Relaxed structures: Fe2AlGe

One point defect at a time was put into Fe2AlGe: Fe-on-Al antisite; Al-on-Ge antisite. The perfect cell has 32 atoms. Its lattice was held, and the atoms relaxed.

A neutral Fe-on-Al antisite in Fe2AlGe (P4/mmm), 32-atom cell, spin-polarized, relaxed in PBEsol:
{"group": "I4/mmm", "cell": {"a": 7.981, "c": 11.39}, "sites": [["Al", "2b", 0, 0, 0.5], ["Al", "4c", 0, 0.5, 0], ["Al", "4d", 0, 0.5, 0.25], ["Al", "4e", 0, 0, 0.2506], ["Fe", "2a", 0, 0, 0], ["Fe", "16n", 0, 0.2463, 0.1232], ["Fe", "16n", 0, 0.2511, 0.3743], ["Ge", "8f", 0.25, 0.25, 0.25], ["Ge", "8h", 0.2497, 0.2497, 0.5]]}

A neutral Fe-on-Al antisite in Fe2AlGe (P4/mmm), 32-atom cell, spin-polarized, relaxed in r2SCAN (doubtful):
{"group": "I4/mmm", "cell": {"a": 7.982, "c": 11.422}, "sites": [["Al", "2b", 0, 0, 0.5], ["Al", "4c", 0, 0.5, 0], ["Al", "4d", 0, 0.5, 0.25], ["Al", "4e", 0, 0, 0.2505], ["Fe", "2a", 0, 0, 0], ["Fe", "16n", 0, 0.2476, 0.1235], ["Fe", "16n", 0, 0.2515, 0.3739], ["Ge", "8f", 0.25, 0.25, 0.25], ["Ge", "8h", 0.2478, 0.2478, 0.5]]}

A neutral Al-on-Ge antisite in Fe2AlGe (P4/mmm), 32-atom cell, spin-polarized, relaxed in PBEsol:
{"group": "I4/mmm", "cell": {"a": 7.981, "c": 11.39}, "sites": [["Al", "2b", 0, 0, 0.5], ["Al", "8f", 0.25, 0.25, 0.25], ["Al", "8h", 0.2472, 0.2472, 0.5], ["Fe", "16n", 0, 0.248, 0.1248], ["Fe", "16n", 0, 0.2545, 0.3737], ["Ge", "2a", 0, 0, 0], ["Ge", "4c", 0, 0.5, 0], ["Ge", "4d", 0, 0.5, 0.25], ["Ge", "4e", 0, 0, 0.2553]]}

A neutral Al-on-Ge antisite in Fe2AlGe (P4/mmm), 32-atom cell, spin-polarized, relaxed in r2SCAN (doubtful):
{"group": "I4/mmm", "cell": {"a": 7.982, "c": 11.422}, "sites": [["Al", "2b", 0, 0, 0.5], ["Al", "8f", 0.25, 0.25, 0.25], ["Al", "8h", 0.245, 0.245, 0.5], ["Fe", "16n", 0, 0.2437, 0.1241], ["Fe", "16n", 0, 0.2571, 0.3733], ["Ge", "2a", 0, 0, 0], ["Ge", "4c", 0, 0.5, 0], ["Ge", "4d", 0, 0.5, 0.25], ["Ge", "4e", 0, 0, 0.2607]]}
